Relaxed structures: AlSi13C2Ge12

A second Al atom was put on Si sites at different distances from the first, in Al-doped Si7CGe6. All runs used one cell of 28 atoms, in which the atoms and the lattice relaxed.

AlSi13C2Ge12 (P1), relaxed in r2SCAN (VASP):
28
Lattice="5.0241 -2.89 6.237 -5.0276 -2.899 6.2357 -0.006 -5.7615 -6.2236" pbc="T T T"
Ge 1.513 -7.399 -2.199
Ge -2.201 -6.213 -2.181
Ge 0.661 -3.706 -2.227
Si 1.204 -7.19 0.176
Si -1.859 -6.082 0.181
Si 0.639 -4.02 0.155
Ge -0.684 -2.066 0.621
Ge -2.88 -8.203 0.688
Ge 3.542 -7.034 0.706
C -0.014 -5.764 0.804
Si -0.004 -5.767 2.761
Al -0.645 -2.047 3.036
Si -2.907 -8.221 3.072
Si 3.558 -7.077 3.088
Si 0.644 -9.795 3.284
Si -3.832 -4.341 3.292
Si 3.206 -3.192 3.299
Ge -0.683 -7.851 3.8
Ge 2.138 -5.297 3.79
Ge -1.509 -4.184 3.822
Si -0.667 -7.83 6.192
Si 2.114 -5.323 6.164
Si -1.458 -4.207 6.186
Ge 1.469 -7.392 7.142
Ge 0.67 -3.692 7.117
Ge -2.167 -6.252 7.15
C 0.017 -5.779 10.145
Si 0.002 -5.792 12.094

AlSi13C2Ge12 (P1), relaxed in PBEsol (GPAW):
28
Lattice="5.0267 -2.8933 6.2511 -5.0277 -2.8992 6.2492 -0.0046 -5.771 -6.2401" pbc="T T T"
Ge 1.519 -7.409 -2.19
Ge -2.199 -6.223 -2.173
Ge 0.664 -3.709 -2.223
Si 1.194 -7.194 0.187
Si -1.852 -6.08 0.193
Si 0.644 -4.039 0.164
Ge -0.679 -2.073 0.607
Ge -2.879 -8.21 0.675
Ge 3.545 -7.05 0.698
C -0.013 -5.772 0.807
Si -0.004 -5.776 2.754
Al -0.643 -2.041 3.032
Si -2.912 -8.227 3.066
Si 3.56 -7.09 3.089
Si 0.649 -9.817 3.294
Si -3.843 -4.34 3.309
Si 3.218 -3.187 3.316
Ge -0.676 -7.865 3.798
Ge 2.139 -5.298 3.785
Ge -1.506 -4.192 3.818
Si -0.662 -7.837 6.199
Si 2.11 -5.326 6.167
Si -1.458 -4.216 6.192
Ge 0.671 -3.691 7.141
Ge 1.474 -7.397 7.17
Ge -2.166 -6.261 7.179
C 0.023 -5.782 10.168
Si 0.004 -5.794 12.108

AlSi6CGe6 (P1), close pair, relaxed in r2SCAN (VASP):
28
Lattice="5.0254 -2.8353 6.2805 -5.0915 -2.8891 6.3087 -0.0136 -5.7039 -6.285" pbc="T T T"
Ge 1.485 -7.334 -2.223
Ge 0.726 -3.665 -2.206
Ge -2.332 -6.229 -2.103
Si 1.187 -7.108 0.163
Si -1.897 -6.037 0.228
Si 0.65 -3.962 0.159
Ge 3.545 -6.957 0.632
Ge -0.716 -2.044 0.589
Ge -2.967 -8.141 0.734
C -0.036 -5.689 0.813
Si -0.036 -5.652 2.775
Al 3.635 -7.086 3.043
Al -0.641 -1.913 2.991
Si -2.945 -8.151 3.123
Si 0.565 -9.71 3.311
Si -3.886 -4.311 3.319
Si 3.199 -3.181 3.317
Ge -0.725 -7.735 3.839
Ge 2.1 -5.28 3.843
Ge -1.579 -4.055 3.89
Si -0.722 -7.749 6.231
Si 2.07 -5.253 6.211
Si -1.501 -4.148 6.269
Ge 1.409 -7.308 7.206
Ge -2.219 -6.198 7.236
Ge 0.636 -3.641 7.2
C -0.06 -5.74 10.223
Si -0.07 -5.724 12.163

AlSi6CGe6 (P1), close pair, relaxed in PBEsol (GPAW):
28
Lattice="5.0292 -2.8259 6.2971 -5.1048 -2.8894 6.3284 -0.0171 -5.6915 -6.3016" pbc="T T T"
Ge 1.485 -7.328 -2.207
Ge 0.729 -3.657 -2.194
Ge -2.359 -6.239 -2.074
Si 1.166 -7.087 0.181
Si 0.651 -3.964 0.175
Si -1.898 -6.02 0.257
Ge 3.537 -6.946 0.622
Ge -0.723 -2.039 0.566
Ge -2.989 -8.125 0.736
C -0.045 -5.675 0.823
Si -0.042 -5.623 2.776
Al 3.657 -7.117 3.042
Al -0.633 -1.864 2.975
Si -2.957 -8.144 3.133
Si 0.548 -9.7 3.322
Si -3.903 -4.304 3.337
Si 3.209 -3.179 3.335
Ge -0.728 -7.708 3.842
Ge 2.111 -5.295 3.834
Ge -1.584 -4.015 3.889
Si -0.73 -7.733 6.244
Si 2.056 -5.24 6.211
Si -1.512 -4.145 6.278
Ge 1.4 -7.291 7.238
Ge 0.625 -3.633 7.228
Ge -2.235 -6.19 7.272
C -0.072 -5.731 10.247
Si -0.078 -5.711 12.178

AlSi6CGe6 (P1), far pair, relaxed in r2SCAN (VASP):
28
Lattice="5.0509 -2.8934 6.2819 -5.0364 -2.9023 6.2662 -0.0148 -5.7407 -6.2484" pbc="T T T"
Ge 1.513 -7.374 -2.185
Ge -2.225 -6.21 -2.159
Ge 0.667 -3.688 -2.239
Si 1.209 -7.185 0.195
Si -1.84 -6.058 0.204
Si 0.646 -4.003 0.158
Ge -0.699 -2.052 0.626
Ge -2.9 -8.182 0.687
Ge 3.532 -7.06 0.76
C 0.007 -5.747 0.804
Si 0.005 -5.759 2.758
Si -2.914 -8.207 3.068
Si 3.581 -7.089 3.125
Al -0.638 -2.041 3.054
Si 0.647 -9.771 3.308
Si -3.827 -4.319 3.311
Si 3.212 -3.183 3.336
Ge -0.697 -7.819 3.778
Ge 2.151 -5.307 3.818
Ge -1.503 -4.192 3.875
Al -0.642 -7.81 6.206
Si 2.135 -5.332 6.199
Si -1.455 -4.222 6.241
Ge 1.526 -7.402 7.212
Ge -2.212 -6.236 7.24
Ge 0.681 -3.715 7.159
C 0.022 -5.774 10.202
Si 0.019 -5.787 12.156

AlSi6CGe6 (P1), far pair, relaxed in PBEsol (GPAW):
28
Lattice="5.0593 -2.8931 6.299 -5.0438 -2.9046 6.2812 -0.0176 -5.7342 -6.2604" pbc="T T T"
Ge 1.517 -7.369 -2.171
Ge 0.665 -3.683 -2.233
Ge -2.236 -6.215 -2.144
Si 1.2 -7.176 0.213
Si -1.833 -6.049 0.221
Si 0.648 -4.01 0.166
Ge -0.701 -2.048 0.611
Ge -2.909 -8.176 0.679
Ge 3.534 -7.052 0.761
C 0.007 -5.741 0.808
Si 0.005 -5.749 2.753
Al -0.631 -2.034 3.048
Si -2.927 -8.204 3.067
Si 3.586 -7.097 3.135
Si 0.647 -9.776 3.326
Si -3.843 -4.315 3.334
Si 3.228 -3.176 3.36
Ge -0.701 -7.813 3.772
Ge 2.151 -5.303 3.817
Ge -1.508 -4.19 3.881
Al -0.633 -7.8 6.209
Si 2.132 -5.332 6.205
Si -1.457 -4.235 6.256
Ge 1.532 -7.401 7.248
Ge 0.681 -3.715 7.187
Ge -2.22 -6.246 7.277
C 0.023 -5.773 10.228
Si 0.021 -5.781 12.173
